Y2ScAlO6 (P-6m2)

This crystal was derived from La2ScAlO6 (P-6m2; itself made from YAlO3 by substitution) by replacing La by Y.

How was it computed?
Structure relaxed by PBEsol in the program VASP. Also run on that structure: the hybrid B3LYP (VASP) and rSCAN (VASP). Relaxed separately: the machine-learned potential SevenNet-0.

Computing times, on virtual CPUs of a shared server
Method | k-points | One run
PBEsol (VASP) | 8×8×2 | 1.7 min on 1 CPU
rSCAN (VASP) | 8×8×2 | 6.8 min on 1 CPU
B3LYP (VASP) | 5×5×1 | 11 min on 2 CPUs
SevenNet-0 | n/a | under 1 s on 1 CPU
One run is the wall time to compute the 10-atom cell from scratch, at fixed geometry with those k-points, plus any analysis of its bands, orbitals and charges, which differs between methods.

The B3LYP k-mesh misses a band edge, which was reached by a step of 0.43 eV along the PBEsol bands.

Where are the atoms?
The crystal is hexagonal, P-6m2 (No. 187), with a = 3.510 Å, c = 11.732 Å. Its sites are O 2h (1/3, 2/3, 0.3243), 2g (0, 0, 0.1527), 1f (2/3, 1/3, 1/2), 1e (2/3, 1/3, 0); Al 1a (0, 0, 0); Sc 1d (1/3, 2/3, 1/2); Y 2i (2/3, 1/3, 0.2370). Y has 6 O at 2.25 to 2.27 Å; Sc has 5 O at 2.03 to 2.06 Å; Al has 5 O at 1.79 to 2.03 Å.

What does the calculation predict?
Property | Method and value
Band gap (eV) | PBEsol gives 3.10, B3LYP gives 5.14, rSCAN gives 3.59
Formation energy (eV/atom) | PBEsol gives −3.502, SevenNet-0 gives −3.415
Volume per atom (Å³) | PBEsol gives 12.52, SevenNet-0 gives 13.00
Bulk modulus (GPa) | SevenNet-0 gives 159
Harmonic-mean electron mass (m_e) | PBEsol gives 0.878
Harmonic-mean hole mass (m_e) | PBEsol gives 1.41

In PBEsol the gap is direct; the valence edge is mainly O p; the conduction edge is mainly Sc d.

What is known of its stability?
At 0 K, SevenNet-0 finds it unstable, with imaginary vibration in a supercell of 40 atoms (down to 82i cm⁻¹).